Relaxed structures: NdBiSbO4I

In NdBiSbO4I, every I atom was replaced by Cl or Br. Each began in the structure of NdBiSbO4I, and the atoms and the lattice relaxed within its symmetry.

NdBiSbO4Br (I4/mmm), held on the lattice of NdBiSbO4I, spin-polarized, relaxed in PBEsol (VASP):
{"group": "I4/mmm", "cell": {"a": 5.51, "c": 18.844}, "sites": [["Bi", "4e", 0, 0, 0.3613], ["Br", "4d", 0, 0.5, 0.25], ["Nd", "4c", 0, 0.5, 0], ["O", "16m", 0.2451, 0.2451, 0.0774], ["Sb", "4e", 0, 0, 0.1293]]}
